Relaxed structures: Pb2ZrGeN4

Biaxial strain was applied to Pb2ZrGeN4 in the (100) plane. Positive strain is tensile. Indices refer to the conventional cell of the ordered crystal (Cm). The atoms and the rest of the lattice relaxed, so that the only stress is the imposed one.

Pb2ZrGeN4 (Cm), relaxed in PBEsol (VASP):
{"group": "Cm", "cell": {"a": 9.649, "b": 5.929, "c": 5.408, "beta": 123.01}, "sites": [["Ge", "2a", 0.3811, 0, 0.3872], ["N", "2a", 0.0979, 0.5, 0.7243], ["N", "2a", 0.386, 0, 0.0522], ["N", "4b", 0.258, 0.2384, 0.4041], ["Pb", "2a", 0.1369, 0, 0.5982], ["Pb", "2a", 0.3652, 0.5, 0.81], ["Zr", "2a", 0.117, 0.5, 0.1198]]}

Pb2ZrGeN4 (Cm), -1% biaxial strain in the (100) plane, relaxed in PBEsol (VASP):
{"group": "Cm", "cell": {"a": 9.687, "b": 5.87, "c": 5.354, "beta": 122.51}, "sites": [["Ge", "2a", 0.3814, 0, 0.3874], ["N", "2a", 0.0972, 0.5, 0.7214], ["N", "2a", 0.3858, 0, 0.0491], ["N", "4b", 0.2585, 0.2388, 0.4049], ["Pb", "2a", 0.137, 0, 0.6004], ["Pb", "2a", 0.3652, 0.5, 0.812], ["Zr", "2a", 0.1164, 0.5, 0.1199]]}

Pb2ZrGeN4 (Cm), -2% biaxial strain in the (100) plane, relaxed in PBEsol (VASP):
{"group": "Cm", "cell": {"a": 9.727, "b": 5.81, "c": 5.3, "beta": 122.0}, "sites": [["Ge", "2a", 0.3817, 0, 0.3875], ["N", "2a", 0.0965, 0.5, 0.7185], ["N", "2a", 0.3855, 0, 0.0461], ["N", "4b", 0.259, 0.2392, 0.4054], ["Pb", "2a", 0.1373, 0, 0.6028], ["Pb", "2a", 0.3653, 0.5, 0.8141], ["Zr", "2a", 0.1158, 0.5, 0.1202]]}

Pb2ZrGeN4 (Cm), -3% biaxial strain in the (100) plane, relaxed in PBEsol (VASP):
{"group": "Cm", "cell": {"a": 9.77, "b": 5.751, "c": 5.246, "beta": 121.5}, "sites": [["Ge", "2a", 0.382, 0, 0.3877], ["N", "2a", 0.0958, 0.5, 0.7155], ["N", "2a", 0.3853, 0, 0.0428], ["N", "4b", 0.2594, 0.2396, 0.4059], ["Pb", "2a", 0.1375, 0, 0.6053], ["Pb", "2a", 0.3654, 0.5, 0.8165], ["Zr", "2a", 0.1152, 0.5, 0.1205]]}

Pb2ZrGeN4 (Cm), -3% biaxial strain in the (100) plane, other dimensions held, relaxed in PBEsol (VASP):
{"group": "Cm", "cell": {"a": 9.564, "b": 5.751, "c": 5.246, "beta": 122.22}, "sites": [["Ge", "2a", 0.3818, 0, 0.3867], ["N", "2a", 0.1, 0.5, 0.7177], ["N", "2a", 0.3815, 0, 0.0398], ["N", "4b", 0.2598, 0.2398, 0.4092], ["Pb", "2a", 0.1313, 0, 0.5964], ["Pb", "2a", 0.3702, 0.5, 0.822], ["Zr", "2a", 0.1156, 0.5, 0.1191]]}
